Relaxed structures: FeZn3C4

Hydrostatic pressure was applied to FeZn3C4. The atoms and the lattice relaxed at each pressure.

FeZn3C4 (Immm), unstable to distortion according to a learned potential, relaxed in LAK (VASP):
{"group": "Immm", "cell": {"a": 3.518, "b": 4.358, "c": 10.737}, "sites": [["C", "8l", 0, 0.1552, 0.3724], ["Fe", "2b", 0, 0.5, 0.5], ["Zn", "2d", 0, 0.5, 0], ["Zn", "4i", 0, 0, 0.1757]]}

FeZn3C4 (Immm), unstable to distortion according to a learned potential, relaxed in PBE (SIESTA):
{"group": "Immm", "cell": {"a": 3.527, "b": 4.336, "c": 10.703}, "sites": [["C", "8l", 0, 0.16, 0.3733], ["Fe", "2b", 0, 0.5, 0.5], ["Zn", "2d", 0, 0.5, 0], ["Zn", "4i", 0, 0, 0.1768]]}

FeZn3C4 (Immm), at 4 GPa, relaxed in PBEsol (VASP):
{"group": "Immm", "cell": {"a": 3.44, "b": 4.264, "c": 10.44}, "sites": [["C", "8l", 0, 0.1596, 0.3723], ["Fe", "2b", 0, 0.5, 0.5], ["Zn", "2d", 0, 0.5, 0], ["Zn", "4i", 0, 0, 0.1756]]}

FeZn3C4 (Immm), at 4 GPa, relaxed in PBE (SIESTA):
{"group": "Immm", "cell": {"a": 3.482, "b": 4.308, "c": 10.626}, "sites": [["C", "8l", 0, 0.1608, 0.3726], ["Fe", "2b", 0, 0.5, 0.5], ["Zn", "2d", 0, 0.5, 0], ["Zn", "4i", 0, 0, 0.1766]]}

FeZn3C4 (Immm), at 8 GPa, relaxed in PBEsol (VASP):
{"group": "Immm", "cell": {"a": 3.398, "b": 4.241, "c": 10.402}, "sites": [["C", "8l", 0, 0.1603, 0.3717], ["Fe", "2b", 0, 0.5, 0.5], ["Zn", "2d", 0, 0.5, 0], ["Zn", "4i", 0, 0, 0.176]]}

FeZn3C4 (Immm), at 8 GPa, relaxed in PBE (SIESTA):
{"group": "Immm", "cell": {"a": 3.437, "b": 4.282, "c": 10.599}, "sites": [["C", "8l", 0, 0.1616, 0.3721], ["Fe", "2b", 0, 0.5, 0.5], ["Zn", "2d", 0, 0.5, 0], ["Zn", "4i", 0, 0, 0.1772]]}

FeZn3C4 (Immm), at 12 GPa, relaxed in PBEsol (VASP):
{"group": "Immm", "cell": {"a": 3.36, "b": 4.22, "c": 10.367}, "sites": [["C", "8l", 0, 0.1609, 0.3713], ["Fe", "2b", 0, 0.5, 0.5], ["Zn", "2d", 0, 0.5, 0], ["Zn", "4i", 0, 0, 0.1763]]}

FeZn3C4 (Immm), at 12 GPa, relaxed in LAK (VASP):
{"group": "Immm", "cell": {"a": 3.39, "b": 4.278, "c": 10.595}, "sites": [["C", "8l", 0, 0.1578, 0.3712], ["Fe", "2b", 0, 0.5, 0.5], ["Zn", "2d", 0, 0.5, 0], ["Zn", "4i", 0, 0, 0.177]]}

FeZn3C4 (Immm), at 12 GPa, relaxed in PBE (SIESTA):
{"group": "Immm", "cell": {"a": 3.381, "b": 4.26, "c": 10.578}, "sites": [["C", "8l", 0, 0.1622, 0.3716], ["Fe", "2b", 0, 0.5, 0.5], ["Zn", "2d", 0, 0.5, 0], ["Zn", "4i", 0, 0, 0.1778]]}
